Relaxed structures: MnN

Biaxial strain was applied to MnN in the (001) plane. Positive strain is tensile. The atoms and the rest of the lattice relaxed, so that the only stress is the imposed one.

MnN (I4/mmm), spin-polarized, relaxed in optPBE-vdW (VASP):
{"group": "I4/mmm", "cell": {"a": 2.957, "c": 4.125}, "sites": [["Mn", "2a", 0, 0, 0], ["N", "2b", 0, 0, 0.5]]}

MnN (I4/mmm), +0.8% biaxial strain in the (001) plane, spin-polarized, relaxed in r2SCAN (our DFT code):
{"group": "I4/mmm", "cell": {"a": 3.0, "c": 4.129}, "sites": [["Mn", "2a", 0, 0, 0], ["N", "2b", 0, 0, 0.5]]}

MnN (I4/mmm), +0.8% biaxial strain in the (001) plane, spin-polarized, relaxed in PBEsol (our DFT code):
{"group": "I4/mmm", "cell": {"a": 2.923, "c": 4.03}, "sites": [["Mn", "2a", 0, 0, 0], ["N", "2b", 0, 0, 0.5]]}

MnN (I4/mmm), +0.8% biaxial strain in the (001) plane, spin-polarized, relaxed in optPBE-vdW (VASP):
{"group": "I4/mmm", "cell": {"a": 2.98, "c": 4.109}, "sites": [["Mn", "2a", 0, 0, 0], ["N", "2b", 0, 0, 0.5]]}

MnN (I4/mmm), +0.8% biaxial strain in the (001) plane, spin-polarized, relaxed in HSE06 (our DFT code):
{"group": "I4/mmm", "cell": {"a": 3.026, "c": 4.165}, "sites": [["Mn", "2a", 0, 0, 0], ["N", "2b", 0, 0, 0.5]]}

MnN (I4/mmm), +1.6% biaxial strain in the (001) plane, spin-polarized, relaxed in r2SCAN (our DFT code):
{"group": "I4/mmm", "cell": {"a": 3.024, "c": 4.113}, "sites": [["Mn", "2a", 0, 0, 0], ["N", "2b", 0, 0, 0.5]]}

MnN (I4/mmm), +1.6% biaxial strain in the (001) plane, spin-polarized, relaxed in PBEsol (our DFT code):
{"group": "I4/mmm", "cell": {"a": 2.947, "c": 4.013}, "sites": [["Mn", "2a", 0, 0, 0], ["N", "2b", 0, 0, 0.5]]}

MnN (I4/mmm), +1.6% biaxial strain in the (001) plane, spin-polarized, relaxed in optPBE-vdW (VASP):
{"group": "I4/mmm", "cell": {"a": 3.003, "c": 4.092}, "sites": [["Mn", "2a", 0, 0, 0], ["N", "2b", 0, 0, 0.5]]}

MnN (I4/mmm), +1.6% biaxial strain in the (001) plane, spin-polarized, relaxed in HSE06 (our DFT code):
{"group": "I4/mmm", "cell": {"a": 3.05, "c": 4.148}, "sites": [["Mn", "2a", 0, 0, 0], ["N", "2b", 0, 0, 0.5]]}

MnN (I4/mmm), +2.4% biaxial strain in the (001) plane, spin-polarized, relaxed in r2SCAN (our DFT code):
{"group": "I4/mmm", "cell": {"a": 3.048, "c": 4.099}, "sites": [["Mn", "2a", 0, 0, 0], ["N", "2b", 0, 0, 0.5]]}

MnN (I4/mmm), +2.4% biaxial strain in the (001) plane, spin-polarized, relaxed in PBEsol (our DFT code):
{"group": "I4/mmm", "cell": {"a": 2.97, "c": 3.997}, "sites": [["Mn", "2a", 0, 0, 0], ["N", "2b", 0, 0, 0.5]]}

MnN (I4/mmm), +2.4% biaxial strain in the (001) plane, spin-polarized, relaxed in optPBE-vdW (VASP):
{"group": "I4/mmm", "cell": {"a": 3.027, "c": 4.074}, "sites": [["Mn", "2a", 0, 0, 0], ["N", "2b", 0, 0, 0.5]]}

MnN (I4/mmm), +2.4% biaxial strain in the (001) plane, spin-polarized, relaxed in HSE06 (our DFT code):
{"group": "I4/mmm", "cell": {"a": 3.074, "c": 4.087}, "sites": [["Mn", "2a", 0, 0, 0], ["N", "2b", 0, 0, 0.5]]}

MnN (I4/mmm), +2.4% biaxial strain in the (001) plane, other dimensions held, spin-polarized, relaxed in r2SCAN (our DFT code):
{"group": "I4/mmm", "cell": {"a": 3.048, "c": 4.145}, "sites": [["Mn", "2a", 0, 0, 0], ["N", "2b", 0, 0, 0.5]]}

MnN (I4/mmm), +2.4% biaxial strain in the (001) plane, other dimensions held, spin-polarized, relaxed in PBEsol (our DFT code):
{"group": "I4/mmm", "cell": {"a": 2.97, "c": 4.046}, "sites": [["Mn", "2a", 0, 0, 0], ["N", "2b", 0, 0, 0.5]]}

MnN (I4/mmm), +2.4% biaxial strain in the (001) plane, other dimensions held, spin-polarized, relaxed in optPBE-vdW (VASP):
{"group": "I4/mmm", "cell": {"a": 3.027, "c": 4.126}, "sites": [["Mn", "2a", 0, 0, 0], ["N", "2b", 0, 0, 0.5]]}

MnN (I4/mmm), +2.4% biaxial strain in the (001) plane, other dimensions held, spin-polarized, relaxed in HSE06 (our DFT code):
{"group": "I4/mmm", "cell": {"a": 3.074, "c": 4.18}, "sites": [["Mn", "2a", 0, 0, 0], ["N", "2b", 0, 0, 0.5]]}
